Relaxed structures: SrAlVO5

One point defect at a time was put into SrAlVO5: O vacancy (3-fold site); V vacancy; V-on-Sr antisite. The perfect cell has 32 atoms. Its lattice was held, and the atoms relaxed.

SrAlVO5 (C2/c), relaxed in HSE06:
{"group": "C2/c", "cell": {"a": 6.808, "b": 9.041, "c": 6.854, "beta": 111.47}, "sites": [["Al", "4a", 0, 0, 0], ["O", "4e", 0, 0.0562, 0.25], ["O", "8f", 0.0992, 0.2022, 0.6068], ["O", "8f", 0.1864, 0.4257, 0.9131], ["Sr", "4e", 0, 0.3235, 0.25], ["V", "4e", 0, 0.3137, 0.75]]}

SrAlVO5 (C2/c), relaxed in r2SCAN+D3(BJ):
{"group": "C2/c", "cell": {"a": 6.738, "b": 9.038, "c": 6.818, "beta": 111.06}, "sites": [["Al", "4a", 0, 0, 0], ["O", "4e", 0, 0.0574, 0.25], ["O", "8f", 0.1016, 0.2009, 0.607], ["O", "8f", 0.1876, 0.4263, 0.9182], ["Sr", "4e", 0, 0.3256, 0.25], ["V", "4e", 0, 0.3139, 0.75]]}

A neutral O vacancy (3-fold site) in SrAlVO5 (C2/c), 32-atom cell, spin-polarized, relaxed in HSE06:
31
Lattice="6.8078 0 -0.0003 -0.8954 -4.5206 -6.3786 -0.8954 4.5206 -6.3786" pbc="T T T"
Al 4.633 -0.041 -12.381
O 4.264 -0.648 -10.817
O 1.567 -0.531 -10.029
Al 3.219 0.084 -9.662
O -0.987 1.074 -9.067
O 4.347 -2.159 -8.63
V 3.136 -3.071 -7.973
Sr -0.268 -1.171 -7.973
O 3.136 0.397 -7.973
V -0.268 2.078 -7.973
Sr 3.136 2.812 -7.973
O 1.925 -2.159 -7.317
O 5.409 3.06 -7.096
O 0.451 1.074 -6.879
O 3.79 -4.057 -6.703
Al 3.053 0.084 -6.285
O -0.643 -2.898 -5.941
O 4.705 -0.531 -5.918
O 0.819 3.778 -5.787
O 3.073 1.807 -5.651
O 2.007 -0.648 -5.129
Sr 1.687 -3.019 -4.927
V 5.354 -1.753 -4.763
V 1.812 2.767 -4.805
Sr 5.479 1.502 -4.641
O 4.094 -2.714 -3.918
O -0.461 -0.743 -3.781
Al 1.638 -0.041 -3.566
O 1.001 1.622 -3.627
O 3.377 0.463 -2.865
O 1.757 -1.461 -2.472

A neutral O vacancy (3-fold site) in SrAlVO5 (C2/c), 32-atom cell, spin-polarized, relaxed in PBEsol:
31
Lattice="6.7589 0 -0.0034 -0.886 -4.5189 -6.3784 -0.886 4.5189 -6.3784" pbc="T T T"
Al 4.846 -0.055 -12.467
O 4.268 -0.648 -10.976
O 1.643 -0.609 -10.012
Al 3.395 -0.058 -9.598
O -0.974 0.894 -9.101
O 4.151 -1.886 -8.838
V 3.117 -2.922 -7.975
Sr -0.263 -1.271 -7.973
O 3.117 0.508 -7.975
V -0.263 1.918 -7.973
Sr 3.117 2.894 -7.975
O 2.082 -1.886 -7.112
O 5.404 2.946 -7.09
O 4.03 -3.935 -6.916
O 0.449 0.894 -6.846
Al 2.839 -0.058 -6.352
O -0.495 -2.842 -5.919
O 4.591 -0.609 -5.938
O 0.887 3.849 -5.869
O 2.946 1.756 -5.663
O 1.966 -0.648 -4.974
Sr 1.758 -3.007 -4.784
V 5.32 -1.75 -4.787
Sr 5.361 1.511 -4.787
V 1.799 2.769 -4.784
O 4.174 -2.763 -3.909
O 6.232 -0.67 -3.703
O 0.856 1.677 -3.649
Al 1.388 -0.055 -3.483
O 3.089 0.584 -2.656
O 1.716 -1.572 -2.482

A neutral O vacancy (3-fold site) in SrAlVO5 (C2/c), 32-atom cell, spin-polarized, relaxed in r2SCAN:
31
Lattice="6.78 0 0.0088 -0.9003 -4.5311 -6.3822 -0.9003 4.5311 -6.3822" pbc="T T T"
Al 4.653 -0.047 -12.386
O 4.257 -0.646 -10.825
O 1.553 -0.54 -10.027
Al 3.216 0.071 -9.656
O -1.004 1.055 -9.088
O 4.312 -2.138 -8.653
V 3.112 -3.073 -7.972
Sr -0.278 -1.181 -7.977
O 3.112 0.402 -7.972
V -0.278 2.062 -7.977
Sr 3.112 2.832 -7.972
O 1.913 -2.138 -7.291
O 5.375 3.044 -7.075
O 0.448 1.055 -6.866
O 3.795 -4.062 -6.703
Al 3.009 0.071 -6.288
O -0.629 -2.894 -5.946
O 4.671 -0.54 -5.918
O 0.81 3.812 -5.829
O 3.041 1.803 -5.653
O 1.967 -0.646 -5.12
Sr 1.69 -3.022 -4.911
V 5.336 -1.752 -4.752
V 1.789 2.78 -4.81
Sr 5.435 1.509 -4.651
O 4.084 -2.728 -3.909
O -0.466 -0.719 -3.742
Al 1.571 -0.047 -3.559
O 0.974 1.637 -3.625
O 3.33 0.47 -2.859
O 1.75 -1.487 -2.487

A neutral O vacancy (3-fold site) in SrAlVO5 (C2/c), 32-atom cell, spin-polarized, relaxed in r2SCAN+D3(BJ):
31
Lattice="6.7382 0 0.0172 -0.9027 -4.519 -6.3648 -0.9027 4.519 -6.3648" pbc="T T T"
Al 4.645 -0.048 -12.358
O 4.242 -0.643 -10.802
O 1.542 -0.55 -9.993
Al 3.21 0.057 -9.619
O -1.012 1.031 -9.067
O 4.258 -2.098 -8.648
Sr -0.286 -1.19 -7.954
V -0.286 2.036 -7.954
V 3.083 -3.047 -7.945
O 3.083 0.413 -7.945
Sr 3.083 2.837 -7.945
O 1.908 -2.098 -7.242
O 5.334 3.018 -7.041
O 0.44 1.031 -6.84
O 3.791 -4.036 -6.694
Al 2.956 0.057 -6.272
O -0.611 -2.878 -5.935
O 4.624 -0.55 -5.897
O 0.819 3.813 -5.842
O 3.008 1.79 -5.633
O 1.925 -0.643 -5.088
Sr 1.69 -3.015 -4.88
V 1.767 2.772 -4.793
V 5.302 -1.747 -4.732
Sr 5.379 1.504 -4.645
O 4.061 -2.729 -3.892
O -0.489 -0.706 -3.7
O 0.941 1.641 -3.608
Al 1.521 -0.048 -3.533
O 3.277 0.483 -2.831
O 1.735 -1.501 -2.484

A neutral V vacancy in SrAlVO5 (C2/c), 32-atom cell, spin-polarized, relaxed in HSE06:
31
Lattice="6.8078 0 -0.0003 -0.8954 -4.5206 -6.3786 -0.8954 4.5206 -6.3786" pbc="T T T"
O 4.673 -0.434 -11.061
O 1.933 -0.649 -10.095
O 5.402 0.213 -9.938
Al 3.575 -0.028 -9.551
O 4.127 -1.839 -8.912
V 3.136 -2.84 -7.973
Sr -0.268 -1.355 -7.973
O 3.136 0.545 -7.973
Sr 3.136 2.93 -7.973
O 2.144 -1.839 -7.035
O 5.501 2.929 -7.015
O 4.006 -3.844 -6.911
Al 2.697 -0.028 -6.396
O 0.87 0.213 -6.009
O 4.338 -0.649 -5.852
O 1.267 3.76 -5.859
O -0.588 -2.648 -5.731
O 3.109 1.748 -5.626
Sr 5.598 1.541 -5.039
O 1.598 -0.434 -4.886
V 5.127 -1.74 -4.782
V 2.039 2.781 -4.786
Sr 1.569 -2.98 -4.529
O 4.058 -2.773 -3.942
O 0.947 1.872 -3.837
O 5.9 -0.76 -3.709
Al 1.371 0.115 -2.997
O 3.161 0.677 -2.657
O 1.665 -1.591 -2.554
O 0.627 0.805 -1.595
Al 6.691 0.115 -0.192

A neutral V vacancy in SrAlVO5 (C2/c), 32-atom cell, spin-polarized, relaxed in PBEsol:
31
Lattice="6.7589 0 -0.0034 -0.886 -4.5189 -6.3784 -0.886 4.5189 -6.3784" pbc="T T T"
O 4.655 -0.436 -11.048
O 1.92 -0.625 -10.147
O -1.326 0.208 -9.92
Al 3.578 -0.035 -9.546
O 4.111 -1.836 -8.92
V 3.117 -2.868 -7.975
Sr -0.263 -1.371 -7.973
O 3.117 0.548 -7.975
Sr 3.117 2.94 -7.975
O 2.122 -1.836 -7.03
O 5.426 2.884 -6.978
O 3.997 -3.866 -6.9
Al 2.655 -0.035 -6.404
O 0.801 0.208 -6.026
O 1.123 3.827 -5.884
O 4.314 -0.625 -5.803
O -0.538 -2.639 -5.724
O 3.021 1.776 -5.662
Sr 5.479 1.543 -4.985
O 1.579 -0.436 -4.902
V 5.169 -1.703 -4.757
V 1.95 2.816 -4.815
Sr 1.641 -2.976 -4.587
O 4.099 -2.743 -3.91
O 0.899 1.88 -3.844
O 5.996 -0.692 -3.687
Al 1.253 0.048 -3.039
O 3.123 0.653 -2.672
O 1.693 -1.634 -2.594
O 0.623 0.791 -1.595
Al -0.006 0.048 -0.151

A neutral V vacancy in SrAlVO5 (C2/c), 32-atom cell, spin-polarized, relaxed in r2SCAN:
31
Lattice="6.78 0 0.0088 -0.9003 -4.5311 -6.3822 -0.9003 4.5311 -6.3822" pbc="T T T"
O 4.642 -0.436 -11.058
O 1.912 -0.648 -10.107
O -1.383 0.228 -9.925
Al 3.559 -0.03 -9.55
O 4.111 -1.838 -8.912
V 3.112 -2.857 -7.972
Sr -0.278 -1.349 -7.977
O 3.112 0.54 -7.972
Sr 3.112 2.942 -7.972
O 2.114 -1.838 -7.033
O 5.448 2.925 -6.983
O 3.981 -3.86 -6.887
Al 2.665 -0.03 -6.395
O 0.828 0.228 -6.028
O 1.209 3.793 -5.882
O 4.312 -0.648 -5.838
O -0.572 -2.656 -5.737
O 3.068 1.752 -5.637
Sr 5.529 1.538 -4.995
O 1.582 -0.436 -4.887
V 5.128 -1.735 -4.765
V 1.996 2.796 -4.797
Sr 1.595 -2.993 -4.567
O 4.056 -2.779 -3.925
O 0.916 1.876 -3.834
O 5.916 -0.738 -3.681
Al 1.329 0.096 -3.015
O 3.143 0.671 -2.676
O 1.676 -1.606 -2.58
O 0.622 0.794 -1.594
Al 6.696 0.096 -0.166

A neutral V vacancy in SrAlVO5 (C2/c), 32-atom cell, spin-polarized, relaxed in r2SCAN+D3(BJ):
31
Lattice="6.7382 0 0.0172 -0.9027 -4.519 -6.3648 -0.9027 4.519 -6.3648" pbc="T T T"
O 4.598 -0.435 -11.022
O 1.878 -0.641 -10.077
O -1.374 0.221 -9.903
Al 3.527 -0.034 -9.517
O 4.075 -1.837 -8.885
Sr -0.286 -1.332 -7.954
V 3.083 -2.862 -7.945
O 3.083 0.537 -7.945
Sr 3.083 2.936 -7.945
O 2.091 -1.837 -7.006
O 5.423 2.902 -6.973
O 3.951 -3.86 -6.856
Al 2.639 -0.034 -6.373
O 0.802 0.221 -6.004
O 1.167 3.803 -5.871
O 4.288 -0.641 -5.813
O -0.56 -2.644 -5.715
O 3.029 1.757 -5.626
Sr 5.47 1.536 -4.971
O 1.568 -0.435 -4.869
V 1.958 2.8 -4.788
V 5.11 -1.719 -4.738
Sr 1.598 -2.983 -4.554
O 4.039 -2.762 -3.899
O 0.891 1.875 -3.827
O 5.901 -0.716 -3.654
Al 1.287 0.078 -3.009
O 3.117 0.659 -2.67
O 1.645 -1.617 -2.553
O 0.617 0.804 -1.589
Al 6.685 0.078 -0.152

A neutral V-on-Sr antisite in SrAlVO5 (C2/c), 32-atom cell, spin-polarized, relaxed in HSE06:
32
Lattice="6.8078 0 -0.0003 -0.8954 -4.5206 -6.3786 -0.8954 4.5206 -6.3786" pbc="T T T"
O 4.446 -0.508 -11.118
O 1.954 -0.717 -10.163
Al 3.949 0.03 -9.481
O -1.13 0.702 -9.029
O 0.746 2.698 -8.912
O 4.413 -1.784 -8.701
V 3.136 -2.726 -7.973
V -0.268 -2.091 -7.973
O 3.136 0.547 -7.973
V -0.268 1.675 -7.973
Sr 3.136 3 -7.973
O 1.858 -1.784 -7.245
O 5.525 2.698 -7.034
O 0.593 0.702 -6.917
O 3.73 -3.75 -6.798
Al 2.322 0.03 -6.466
Al -0.712 4.436 -6.283
O -0.501 -2.671 -5.872
O 4.317 -0.717 -5.784
O 1.021 3.893 -5.761
O 2.835 1.843 -5.689
Sr 2.009 -2.915 -4.873
V 5.293 -1.682 -4.865
O 1.825 -0.508 -4.829
Sr 5.157 1.606 -4.696
V 1.873 2.838 -4.703
O 4.331 -2.678 -3.879
O 6.146 -0.627 -3.808
O 0.86 1.85 -3.695
Al 1.071 -0.085 -3.285
O 3.437 0.771 -2.77
O 0.627 0.444 -1.595

A neutral V-on-Sr antisite in SrAlVO5 (C2/c), 32-atom cell, spin-polarized, relaxed in PBEsol:
32
Lattice="6.7589 0 -0.0034 -0.886 -4.5189 -6.3784 -0.886 4.5189 -6.3784" pbc="T T T"
O 4.427 -0.533 -11.101
O 2.003 -0.666 -10.143
Al 3.889 0.04 -9.497
O -1.121 0.71 -9.053
O 0.769 2.719 -8.912
O 4.469 -1.815 -8.646
V 3.117 -2.751 -7.975
V -0.263 -2.15 -7.973
O 3.117 0.557 -7.975
V -0.263 1.682 -7.973
Sr 3.117 2.996 -7.975
O 1.765 -1.815 -7.304
O 5.464 2.719 -7.038
O 0.596 0.71 -6.894
O 3.706 -3.796 -6.773
Al 2.344 0.04 -6.453
Al -0.755 4.434 -6.28
O -0.531 -2.66 -5.955
O 4.231 -0.666 -5.807
O 1.005 3.908 -5.751
O 2.835 1.842 -5.674
Sr 1.977 -2.923 -4.885
V 5.236 -1.655 -4.894
O 1.807 -0.533 -4.849
Sr 5.143 1.596 -4.687
V 1.884 2.864 -4.678
O 4.285 -2.677 -3.898
O 6.114 -0.611 -3.821
O 0.892 1.859 -3.613
Al 1.115 -0.085 -3.289
O 3.414 0.723 -2.799
O 0.623 0.457 -1.595

A neutral V-on-Sr antisite in SrAlVO5 (C2/c), 32-atom cell, spin-polarized, relaxed in r2SCAN:
32
Lattice="6.78 0 0.0088 -0.9003 -4.5311 -6.3822 -0.9003 4.5311 -6.3822" pbc="T T T"
O 4.421 -0.515 -11.114
O 1.967 -0.696 -10.148
Al 3.896 0.029 -9.491
O -1.133 0.701 -9.059
O 0.744 2.718 -8.91
O 4.414 -1.79 -8.684
V 3.112 -2.74 -7.972
V -0.278 -2.104 -7.977
O 3.112 0.552 -7.972
V -0.278 1.676 -7.977
Sr 3.112 3.015 -7.972
O 1.811 -1.79 -7.261
O 5.48 2.718 -7.034
O 0.578 0.701 -6.894
O 3.713 -3.776 -6.78
Al 2.328 0.029 -6.454
Al -0.736 4.447 -6.292
O -0.519 -2.676 -5.905
O 4.257 -0.696 -5.797
O 1.011 3.902 -5.775
O 2.832 1.837 -5.68
Sr 1.969 -2.931 -4.868
V 5.25 -1.677 -4.869
O 1.803 -0.515 -4.831
Sr 5.155 1.6 -4.695
V 1.875 2.854 -4.694
O 4.293 -2.694 -3.882
O 6.114 -0.63 -3.787
O 0.863 1.855 -3.666
Al 1.081 -0.085 -3.279
O 3.412 0.755 -2.782
O 0.622 0.455 -1.594

A neutral V-on-Sr antisite in SrAlVO5 (C2/c), 32-atom cell, spin-polarized, relaxed in r2SCAN+D3(BJ):
32
Lattice="6.7382 0 0.0172 -0.9027 -4.519 -6.3648 -0.9027 4.519 -6.3648" pbc="T T T"
O 4.377 -0.518 -11.079
O 1.939 -0.684 -10.108
Al 3.851 0.028 -9.464
O -1.127 0.691 -9.049
O 0.737 2.71 -8.877
O 4.376 -1.786 -8.656
V -0.286 -2.085 -7.954
V -0.286 1.665 -7.954
V 3.083 -2.741 -7.945
O 3.083 0.554 -7.945
Sr 3.083 3.008 -7.945
O 1.79 -1.786 -7.234
O 5.429 2.71 -7.013
O 0.555 0.691 -6.858
O 3.698 -3.775 -6.756
Al 2.315 0.028 -6.427
Al -0.755 4.441 -6.282
O -0.517 -2.666 -5.886
O 4.227 -0.684 -5.782
O 0.999 3.89 -5.771
O 2.816 1.831 -5.657
Sr 1.937 -2.928 -4.844
V 5.211 -1.667 -4.846
O 1.789 -0.518 -4.812
Sr 5.132 1.591 -4.682
V 1.858 2.852 -4.68
O 4.252 -2.688 -3.868
O 6.07 -0.629 -3.755
O 0.848 1.853 -3.657
Al 1.086 -0.078 -3.261
O 3.37 0.744 -2.77
O 0.617 0.463 -1.589
